Relaxed structures: YSc2AlC

One point defect at a time was put into YSc2AlC: Y-on-Al antisite; Y vacancy; Al interstitial. The perfect cell has 30 atoms. Its lattice was held, and the atoms relaxed.

A neutral Y-on-Al antisite in YSc2AlC (P4/mmm), 30-atom cell, relaxed in r2SCAN:
{"group": "C2/m", "cell": {"a": 13.27, "b": 9.084, "c": 10.687, "beta": 111.65}, "sites": [["Al", "2a", 0, 0, 0], ["Al", "4i", 0.1664, 0.5, 0.6655], ["Al", "4i", 0.1703, 0, 0.6676], ["C", "4e", 0.25, 0.25, 0], ["C", "8j", 0.083, 0.2495, 0.3352], ["Sc", "4f", 0.25, 0.25, 0.5], ["Sc", "4i", 0.0808, 0.5, 0.3444], ["Sc", "4i", 0.0877, 0, 0.3372], ["Sc", "4i", 0.248, 0, 0.0073], ["Sc", "8j", 0.0859, 0.2441, 0.8273], ["Y", "2b", 0, 0.5, 0], ["Y", "4h", 0, 0.2441, 0.5], ["Y", "8j", 0.1677, 0.2453, 0.1693]]}

A neutral Y-on-Al antisite in YSc2AlC (P4/mmm), 30-atom cell, relaxed in PBEsol:
{"group": "C2/m", "cell": {"a": 13.154, "b": 9.006, "c": 10.592, "beta": 111.63}, "sites": [["Al", "2a", 0, 0, 0], ["Al", "4i", 0.1664, 0.5, 0.6662], ["Al", "4i", 0.1698, 0, 0.6672], ["C", "4e", 0.25, 0.25, 0], ["C", "8j", 0.083, 0.2496, 0.3352], ["Sc", "4f", 0.25, 0.25, 0.5], ["Sc", "4i", 0.0806, 0.5, 0.3433], ["Sc", "4i", 0.0874, 0, 0.3365], ["Sc", "4i", 0.2481, 0, 0.0072], ["Sc", "8j", 0.086, 0.2455, 0.8274], ["Y", "2b", 0, 0.5, 0], ["Y", "4h", 0, 0.2441, 0.5], ["Y", "8j", 0.1671, 0.2471, 0.1685]]}

A neutral Y-on-Al antisite in YSc2AlC (P4/mmm), 30-atom cell, relaxed in r2SCAN+SOC:
{"group": "C2/m", "cell": {"a": 13.269, "b": 9.084, "c": 10.685, "beta": 111.64}, "sites": [["Al", "2a", 0, 0, 0], ["Al", "4i", 0.1664, 0.5, 0.6655], ["Al", "4i", 0.1702, 0, 0.6675], ["C", "4e", 0.25, 0.25, 0], ["C", "8j", 0.083, 0.2495, 0.3353], ["Sc", "4f", 0.25, 0.25, 0.5], ["Sc", "4i", 0.0807, 0.5, 0.3443], ["Sc", "4i", 0.0878, 0, 0.3373], ["Sc", "4i", 0.2481, 0, 0.0073], ["Sc", "8j", 0.0859, 0.2441, 0.8274], ["Y", "2b", 0, 0.5, 0], ["Y", "4h", 0, 0.2441, 0.5], ["Y", "8j", 0.1677, 0.2453, 0.1693]]}

A neutral Y vacancy in YSc2AlC (P4/mmm), 30-atom cell, relaxed in r2SCAN:
{"group": "C2/m", "cell": {"a": 13.27, "b": 9.084, "c": 10.687, "beta": 111.65}, "sites": [["Al", "4h", 0, 0.2507, 0.5], ["Al", "8j", 0.1706, 0.2529, 0.1697], ["C", "4i", 0.0831, 0.5, 0.8342], ["C", "4i", 0.0862, 0, 0.8285], ["C", "4i", 0.2497, 0, 0.4986], ["Sc", "4f", 0.25, 0.25, 0.5], ["Sc", "4i", 0.0845, 0.5, 0.331], ["Sc", "4i", 0.0856, 0, 0.3171], ["Sc", "4i", 0.2429, 0, 0.0049], ["Sc", "8j", 0.0806, 0.2457, 0.8424], ["Y", "2b", 0, 0.5, 0], ["Y", "4i", 0.1604, 0, 0.6605], ["Y", "4i", 0.1618, 0.5, 0.6642]]}

A neutral Y vacancy in YSc2AlC (P4/mmm), 30-atom cell, relaxed in PBEsol:
{"group": "C2/m", "cell": {"a": 13.154, "b": 9.006, "c": 10.592, "beta": 111.63}, "sites": [["Al", "4h", 0, 0.2506, 0.5], ["Al", "8j", 0.1714, 0.2535, 0.1701], ["C", "4i", 0.0832, 0.5, 0.8342], ["C", "4i", 0.0862, 0, 0.8286], ["C", "4i", 0.2494, 0, 0.4984], ["Sc", "4f", 0.25, 0.25, 0.5], ["Sc", "4i", 0.0847, 0.5, 0.3309], ["Sc", "4i", 0.0859, 0, 0.3173], ["Sc", "4i", 0.2431, 0, 0.0051], ["Sc", "8j", 0.0807, 0.2461, 0.8419], ["Y", "2b", 0, 0.5, 0], ["Y", "4i", 0.1604, 0, 0.6605], ["Y", "4i", 0.1614, 0.5, 0.6637]]}

A neutral Y vacancy in YSc2AlC (P4/mmm), 30-atom cell, relaxed in r2SCAN+SOC:
{"group": "C2/m", "cell": {"a": 13.269, "b": 9.084, "c": 10.685, "beta": 111.64}, "sites": [["Al", "4h", 0, 0.2508, 0.5], ["Al", "8j", 0.1707, 0.2529, 0.1698], ["C", "4i", 0.0831, 0.5, 0.8342], ["C", "4i", 0.0862, 0, 0.8286], ["C", "4i", 0.2496, 0, 0.4985], ["Sc", "4f", 0.25, 0.25, 0.5], ["Sc", "4i", 0.0845, 0.5, 0.331], ["Sc", "4i", 0.0856, 0, 0.3171], ["Sc", "4i", 0.2429, 0, 0.0048], ["Sc", "8j", 0.0806, 0.2457, 0.8423], ["Y", "2b", 0, 0.5, 0], ["Y", "4i", 0.1602, 0, 0.6604], ["Y", "4i", 0.1618, 0.5, 0.6643]]}

A neutral Al interstitial in YSc2AlC (P4/mmm), 30-atom cell, relaxed in r2SCAN:
{"group": "C2/m", "cell": {"a": 13.27, "b": 9.084, "c": 10.687, "beta": 111.65}, "sites": [["Al", "2b", 0, 0.5, 0], ["Al", "4i", 0.0409, 0, 0.9182], ["Al", "4i", 0.1704, 0, 0.6667], ["Al", "4i", 0.172, 0.5, 0.6632], ["C", "4e", 0.25, 0.25, 0], ["C", "8j", 0.082, 0.2511, 0.3355], ["Sc", "4f", 0.25, 0.25, 0.5], ["Sc", "4i", 0.0802, 0, 0.3584], ["Sc", "4i", 0.0927, 0.5, 0.3266], ["Sc", "4i", 0.2366, 0.5, 0.0177], ["Sc", "8j", 0.0921, 0.2629, 0.8189], ["Y", "4h", 0, 0.266, 0.5], ["Y", "8j", 0.1543, 0.229, 0.157]]}

A neutral Al interstitial in YSc2AlC (P4/mmm), 30-atom cell, relaxed in PBEsol:
{"group": "C2/m", "cell": {"a": 13.154, "b": 9.006, "c": 10.592, "beta": 111.63}, "sites": [["Al", "2b", 0, 0.5, 0], ["Al", "4i", 0.0411, 0, 0.9169], ["Al", "4i", 0.1699, 0, 0.6682], ["Al", "4i", 0.1726, 0.5, 0.6629], ["C", "4e", 0.25, 0.25, 0], ["C", "8j", 0.082, 0.2506, 0.3351], ["Sc", "4f", 0.25, 0.25, 0.5], ["Sc", "4i", 0.0811, 0, 0.3594], ["Sc", "4i", 0.0931, 0.5, 0.3267], ["Sc", "4i", 0.2361, 0.5, 0.017], ["Sc", "8j", 0.092, 0.2644, 0.8187], ["Y", "4h", 0, 0.266, 0.5], ["Y", "8j", 0.1544, 0.2293, 0.1569]]}

A neutral Al interstitial in YSc2AlC (P4/mmm), 30-atom cell, relaxed in r2SCAN+SOC:
{"group": "C2/m", "cell": {"a": 13.269, "b": 9.084, "c": 10.685, "beta": 111.64}, "sites": [["Al", "2b", 0, 0.5, 0], ["Al", "4i", 0.041, 0, 0.9183], ["Al", "4i", 0.1704, 0, 0.6666], ["Al", "4i", 0.172, 0.5, 0.6632], ["C", "4e", 0.25, 0.25, 0], ["C", "8j", 0.082, 0.2511, 0.3356], ["Sc", "4f", 0.25, 0.25, 0.5], ["Sc", "4i", 0.0802, 0, 0.3583], ["Sc", "4i", 0.0927, 0.5, 0.3266], ["Sc", "4i", 0.2366, 0.5, 0.0177], ["Sc", "8j", 0.0921, 0.2629, 0.8188], ["Y", "4h", 0, 0.266, 0.5], ["Y", "8j", 0.1543, 0.229, 0.157]]}
